Relaxed structures: RuRhGa2

One point defect at a time was put into RuRhGa2: Rh-on-Ga antisite; Rh vacancy. The perfect cell has 32 atoms. Its lattice was held, and the atoms relaxed.

A neutral Rh-on-Ga antisite in RuRhGa2 (P4/mmm), 32-atom cell, relaxed in r2SCAN:
{"group": "Immm", "cell": {"a": 8.454, "b": 8.454, "c": 12.044}, "sites": [["Ga", "2a", 0, 0, 0], ["Ga", "2c", 0, 0, 0.5], ["Ga", "2d", 0, 0.5, 0], ["Ga", "4i", 0, 0, 0.2505], ["Ga", "4j", 0, 0.5, 0.2525], ["Ga", "8k", 0.25, 0.25, 0.25], ["Ga", "8n", 0.2452, 0.2521, 0.5], ["Rh", "2b", 0, 0.5, 0.5], ["Rh", "8l", 0, 0.2481, 0.3717], ["Rh", "8l", 0, 0.2493, 0.124], ["Ru", "8m", 0.2479, 0, 0.1254], ["Ru", "8m", 0.2494, 0.5, 0.1255]]}

A neutral Rh-on-Ga antisite in RuRhGa2 (P4/mmm), 32-atom cell, relaxed in PBEsol:
{"group": "Immm", "cell": {"a": 8.43, "b": 8.43, "c": 12.011}, "sites": [["Ga", "2a", 0, 0, 0], ["Ga", "2c", 0, 0, 0.5], ["Ga", "2d", 0, 0.5, 0], ["Ga", "4i", 0, 0, 0.2504], ["Ga", "4j", 0, 0.5, 0.2525], ["Ga", "8k", 0.25, 0.25, 0.25], ["Ga", "8n", 0.2451, 0.2523, 0.5], ["Rh", "2b", 0, 0.5, 0.5], ["Rh", "8l", 0, 0.2482, 0.3718], ["Rh", "8l", 0, 0.2492, 0.124], ["Ru", "8m", 0.248, 0, 0.1255], ["Ru", "8m", 0.2494, 0.5, 0.1255]]}

A neutral Rh vacancy in RuRhGa2 (P4/mmm), 32-atom cell, relaxed in r2SCAN:
{"group": "I4/mmm", "cell": {"a": 8.454, "c": 12.044}, "sites": [["Ga", "16n", 0, 0.2444, 0.377], ["Ga", "16n", 0, 0.2513, 0.1255], ["Rh", "2a", 0, 0, 0], ["Rh", "4c", 0, 0.5, 0], ["Rh", "4d", 0, 0.5, 0.25], ["Rh", "4e", 0, 0, 0.2487], ["Ru", "8f", 0.25, 0.25, 0.25], ["Ru", "8h", 0.2496, 0.2496, 0.5]]}

A neutral Rh vacancy in RuRhGa2 (P4/mmm), 32-atom cell, relaxed in PBEsol:
{"group": "I4/mmm", "cell": {"a": 8.43, "c": 12.011}, "sites": [["Ga", "16n", 0, 0.2439, 0.3773], ["Ga", "16n", 0, 0.2514, 0.1255], ["Rh", "2a", 0, 0, 0], ["Rh", "4c", 0, 0.5, 0], ["Rh", "4d", 0, 0.5, 0.25], ["Rh", "4e", 0, 0, 0.2482], ["Ru", "8f", 0.25, 0.25, 0.25], ["Ru", "8h", 0.25, 0.25, 0.5]]}
